Relaxed structures: Ag7Sn3

In Ag7Sn3, a fraction x of the Sn atoms was replaced by In. Every composition used one cell of 10 atoms with 3 of these sites, and the atoms and the lattice relaxed.

Ag7Sn3 (C2/m), relaxed in PBEsol (our DFT code):
{"group": "C2/m", "cell": {"a": 15.389, "b": 4.148, "c": 6.004, "beta": 101.96}, "sites": [["Ag", "2a", 0, 0, 0], ["Ag", "4i", 0.0978, 0.5, 0.3043], ["Ag", "4i", 0.0981, 0.5, 0.8022], ["Ag", "4i", 0.2003, 0, 0.6035], ["Sn", "2c", 0, 0, 0.5], ["Sn", "4i", 0.1937, 0, 0.1143]]}

Ag7Sn3 (C2/m), relaxed in GAM (VASP):
{"group": "C2/m", "cell": {"a": 15.919, "b": 4.281, "c": 6.218, "beta": 101.71}, "sites": [["Ag", "2a", 0, 0, 0], ["Ag", "4i", 0.0982, 0.5, 0.3033], ["Ag", "4i", 0.0993, 0.5, 0.8017], ["Ag", "4i", 0.1999, 0, 0.6009], ["Sn", "2c", 0, 0, 0.5], ["Sn", "4i", 0.1955, 0, 0.1078]]}

Ag7Sn3 (C2/m), relaxed in HSE06 (our DFT code):
{"group": "C2/m", "cell": {"a": 15.693, "b": 4.198, "c": 6.095, "beta": 101.59}, "sites": [["Ag", "2a", 0, 0, 0], ["Ag", "4i", 0.0969, 0.5, 0.3029], ["Ag", "4i", 0.0985, 0.5, 0.8021], ["Ag", "4i", 0.2004, 0, 0.6017], ["Sn", "2c", 0, 0, 0.5], ["Sn", "4i", 0.1941, 0, 0.1115]]}

Ag7InSn2 (C2/m), relaxed in PBEsol (our DFT code):
{"group": "C2/m", "cell": {"a": 15.329, "b": 4.11, "c": 6.012, "beta": 101.65}, "sites": [["Ag", "2a", 0, 0, 0], ["Ag", "4i", 0.0967, 0.5, 0.3052], ["Ag", "4i", 0.0973, 0.5, 0.7989], ["Ag", "4i", 0.1985, 0, 0.6009], ["In", "2c", 0, 0, 0.5], ["Sn", "4i", 0.1945, 0, 0.1145]]}

Ag7InSn2 (C2/m), relaxed in GAM (VASP):
{"group": "C2/m", "cell": {"a": 15.936, "b": 4.239, "c": 6.247, "beta": 101.38}, "sites": [["Ag", "2a", 0, 0, 0], ["Ag", "4i", 0.098, 0.5, 0.3045], ["Ag", "4i", 0.0986, 0.5, 0.8005], ["Ag", "4i", 0.1991, 0, 0.6], ["In", "2c", 0, 0, 0.5], ["Sn", "4i", 0.1962, 0, 0.1083]]}

Ag7InSn2 (C2/m), relaxed in HSE06 (our DFT code):
{"group": "C2/m", "cell": {"a": 15.614, "b": 4.151, "c": 6.132, "beta": 101.09}, "sites": [["Ag", "2a", 0, 0, 0], ["Ag", "4i", 0.0964, 0.5, 0.3046], ["Ag", "4i", 0.0976, 0.5, 0.7991], ["Ag", "4i", 0.1985, 0, 0.599], ["In", "2c", 0, 0, 0.5], ["Sn", "4i", 0.1952, 0, 0.1118]]}

Ag7In2Sn (Cm), relaxed in PBEsol (our DFT code):
{"group": "Cm", "cell": {"a": 15.089, "b": 4.194, "c": 5.908, "beta": 102.05}, "sites": [["Ag", "2a", 0.0967, 0.5, 0.3054], ["Ag", "2a", 0.0988, 0.5, 0.8015], ["Ag", "2a", 0.2007, 0, 0.6033], ["Ag", "2a", 0.3009, 0.5, 0.3976], ["Ag", "2a", 0.4004, 0, 0.1969], ["Ag", "2a", 0.4031, 0, 0.697], ["Ag", "2a", 0.4991, 0.5, 0.0007], ["In", "2a", 0.3042, 0.5, 0.8843], ["In", "2a", 0.4999, 0.5, 0.5011], ["Sn", "2a", 0.1962, 0, 0.1122]]}

Ag7In2Sn (Cm), relaxed in GAM (VASP):
{"group": "Cm", "cell": {"a": 15.725, "b": 4.342, "c": 6.148, "beta": 102.11}, "sites": [["Ag", "2a", 0.0984, 0.5, 0.304], ["Ag", "2a", 0.0991, 0.5, 0.8015], ["Ag", "2a", 0.2004, 0, 0.6016], ["Ag", "2a", 0.3003, 0.5, 0.3995], ["Ag", "2a", 0.4004, 0, 0.1977], ["Ag", "2a", 0.4016, 0, 0.6968], ["Ag", "2a", 0.4995, 0.5, 0.0001], ["In", "2a", 0.0001, 0, 0.5004], ["In", "2a", 0.3029, 0.5, 0.8911], ["Sn", "2a", 0.1974, 0, 0.1073]]}

Ag7In3 (C2/m), relaxed in r2SCAN (our DFT code):
{"group": "C2/m", "cell": {"a": 15.063, "b": 4.258, "c": 5.946, "beta": 101.88}, "sites": [["Ag", "2a", 0, 0, 0], ["Ag", "4i", 0.0972, 0.5, 0.3038], ["Ag", "4i", 0.1004, 0.5, 0.804], ["Ag", "4i", 0.2007, 0, 0.6033], ["In", "2c", 0, 0, 0.5], ["In", "4i", 0.1972, 0, 0.1135]]}

Ag7In3 (C2/m), relaxed in PBEsol (our DFT code):
{"group": "C2/m", "cell": {"a": 14.906, "b": 4.205, "c": 5.881, "beta": 101.82}, "sites": [["Ag", "2a", 0, 0, 0], ["Ag", "4i", 0.0972, 0.5, 0.3047], ["Ag", "4i", 0.1006, 0.5, 0.8046], ["Ag", "4i", 0.2009, 0, 0.6049], ["In", "2c", 0, 0, 0.5], ["In", "4i", 0.1967, 0, 0.1143]]}

Ag7In3 (C2/m), relaxed in GAM (VASP):
{"group": "C2/m", "cell": {"a": 15.573, "b": 4.389, "c": 6.113, "beta": 102.67}, "sites": [["Ag", "2a", 0, 0, 0], ["Ag", "4i", 0.0988, 0.5, 0.3036], ["Ag", "4i", 0.1001, 0.5, 0.8032], ["Ag", "4i", 0.2005, 0, 0.6021], ["In", "2c", 0, 0, 0.5], ["In", "4i", 0.1979, 0, 0.1092]]}

Ag7In3 (C2/m), relaxed in HSE06 (our DFT code):
{"group": "C2/m", "cell": {"a": 15.14, "b": 4.289, "c": 5.979, "beta": 101.87}, "sites": [["Ag", "2a", 0, 0, 0], ["Ag", "4i", 0.0971, 0.5, 0.3041], ["Ag", "4i", 0.1009, 0.5, 0.8047], ["Ag", "4i", 0.2008, 0, 0.6038], ["In", "2c", 0, 0, 0.5], ["In", "4i", 0.1973, 0, 0.1138]]}
